Relaxed structures: BaHfS3

One point defect at a time was put into BaHfS3: S vacancy; Ba vacancy. The perfect cell has 30 atoms. Its lattice was held, and the atoms relaxed.

BaHfS3 (R-3c), relaxed in r2SCAN:
{"group": "R-3c", "cell": {"a": 7.093, "c": 17.004}, "sites": [["Ba", "6a", 0, 0, 0.25], ["Hf", "6b", 0, 0, 0], ["S", "18e", 0, 0.4466, 0.25]]}

BaHfS3 (R-3c), relaxed in r2SCAN+rVV10:
{"group": "R-3c", "cell": {"a": 7.069, "c": 16.917}, "sites": [["Ba", "6a", 0, 0, 0.25], ["Hf", "6b", 0, 0, 0], ["S", "18e", 0, 0.4459, 0.25]]}

A neutral S vacancy in BaHfS3 (R-3c), 30-atom cell, spin-polarized, relaxed in r2SCAN:
{"group": "C2", "cell": {"a": 12.285, "b": 7.093, "c": 17.004, "beta": 90.0}, "sites": [["Ba", "2a", 0, 0.6795, 0], ["Ba", "2b", 0, 0.6595, 0.5], ["Ba", "4c", 0.1679, 0.1571, 0.6557], ["Ba", "4c", 0.1754, 0.172, 0.1762], ["Hf", "4c", 0.0012, 0.6619, 0.7498], ["Hf", "4c", 0.1644, 0.1592, 0.4164], ["Hf", "4c", 0.1764, 0.1801, 0.9095], ["S", "2b", 0, 0.2054, 0.5], ["S", "4c", 0.0395, 0.4013, 0.8528], ["S", "4c", 0.0564, 0.9275, 0.3356], ["S", "4c", 0.0856, 0.9051, 0.8457], ["S", "4c", 0.0985, 0.4283, 0.3322], ["S", "4c", 0.1713, 0.6147, 0.6747], ["S", "4c", 0.1821, 0.7147, 0.1811], ["S", "4c", 0.2283, 0.8883, 0.5012], ["S", "4c", 0.2443, 0.4628, 0.9909]]}

A neutral S vacancy in BaHfS3 (R-3c), 30-atom cell, spin-polarized, relaxed in PBEsol:
{"group": "C2", "cell": {"a": 12.179, "b": 7.032, "c": 16.755, "beta": 90.0}, "sites": [["Ba", "2a", 0, 0.681, 0], ["Ba", "2b", 0, 0.6585, 0.5], ["Ba", "4c", 0.1681, 0.1554, 0.6544], ["Ba", "4c", 0.177, 0.1722, 0.1777], ["Hf", "4c", 0.0011, 0.6613, 0.7508], ["Hf", "4c", 0.1646, 0.1579, 0.416], ["Hf", "4c", 0.1759, 0.1823, 0.9099], ["S", "2b", 0, 0.2076, 0.5], ["S", "4c", 0.0353, 0.4002, 0.8546], ["S", "4c", 0.055, 0.9283, 0.3353], ["S", "4c", 0.0868, 0.9034, 0.8462], ["S", "4c", 0.1004, 0.4293, 0.3321], ["S", "4c", 0.1705, 0.6097, 0.6743], ["S", "4c", 0.1837, 0.7193, 0.1826], ["S", "4c", 0.2265, 0.885, 0.501], ["S", "4c", 0.2433, 0.4673, 0.9896]]}

A neutral S vacancy in BaHfS3 (R-3c), 30-atom cell, spin-polarized, relaxed in r2SCAN+rVV10:
{"group": "C2", "cell": {"a": 12.245, "b": 7.069, "c": 16.917, "beta": 90.0}, "sites": [["Ba", "2a", 0, 0.322, 0], ["Ba", "2b", 0, 0.3401, 0.5], ["Ba", "4c", 0.167, 0.8421, 0.3435], ["Ba", "4c", 0.1776, 0.8263, 0.8256], ["Hf", "4c", 0.0002, 0.3378, 0.25], ["Hf", "4c", 0.1648, 0.8405, 0.5838], ["Hf", "4c", 0.175, 0.8207, 0.09], ["S", "2b", 0, 0.7933, 0.5], ["S", "4c", 0.0387, 0.5993, 0.1479], ["S", "4c", 0.0565, 0.0712, 0.6645], ["S", "4c", 0.0842, 0.0952, 0.1542], ["S", "4c", 0.1001, 0.5704, 0.6678], ["S", "4c", 0.1706, 0.3855, 0.3253], ["S", "4c", 0.1833, 0.2832, 0.8191], ["S", "4c", 0.2278, 0.1121, 0.4991], ["S", "4c", 0.2408, 0.5429, 0.0065]]}

A neutral Ba vacancy in BaHfS3 (R-3c), 30-atom cell, spin-polarized, relaxed in r2SCAN:
{"group": "P321", "cell": {"a": 7.093, "c": 17.004}, "sites": [["Ba", "1b", 0, 0, 0.5], ["Ba", "2d", "1/3", "2/3", 0.3343], ["Ba", "2d", "1/3", "2/3", 0.8362], ["Hf", "2c", 0, 0, 0.2468], ["Hf", "2d", "1/3", "2/3", 0.0832], ["Hf", "2d", "1/3", "2/3", 0.5843], ["S", "3e", 0, 0.5386, 0], ["S", "3f", 0, 0.4505, 0.5], ["S", "6g", 0.1182, 0.7858, 0.6665], ["S", "6g", 0.1252, 0.3395, 0.1696]]}

A neutral Ba vacancy in BaHfS3 (R-3c), 30-atom cell, spin-polarized, relaxed in PBEsol (doubtful):
{"group": "P321", "cell": {"a": 7.032, "c": 16.755}, "sites": [["Ba", "1b", 0, 0, 0.5], ["Ba", "2d", "1/3", "2/3", 0.3336], ["Ba", "2d", "1/3", "2/3", 0.8365], ["Hf", "2c", 0, 0, 0.2473], ["Hf", "2d", "1/3", "2/3", 0.083], ["Hf", "2d", "1/3", "2/3", 0.5841], ["S", "3e", 0, 0.5322, 0], ["S", "3f", 0, 0.4469, 0.5], ["S", "6g", 0.1149, 0.783, 0.6659], ["S", "6g", 0.1238, 0.3411, 0.1709]]}

A neutral Ba vacancy in BaHfS3 (R-3c), 30-atom cell, spin-polarized, relaxed in r2SCAN+rVV10:
{"group": "P321", "cell": {"a": 7.069, "c": 16.917}, "sites": [["Ba", "1b", 0, 0, 0.5], ["Ba", "2d", "1/3", "2/3", 0.3343], ["Ba", "2d", "1/3", "2/3", 0.8358], ["Hf", "2c", 0, 0, 0.2465], ["Hf", "2d", "1/3", "2/3", 0.0829], ["Hf", "2d", "1/3", "2/3", 0.5843], ["S", "3e", 0, 0.5449, 0], ["S", "3f", 0, 0.4499, 0.5], ["S", "6g", 0.1173, 0.7851, 0.6665], ["S", "6g", 0.1235, 0.3396, 0.1695]]}
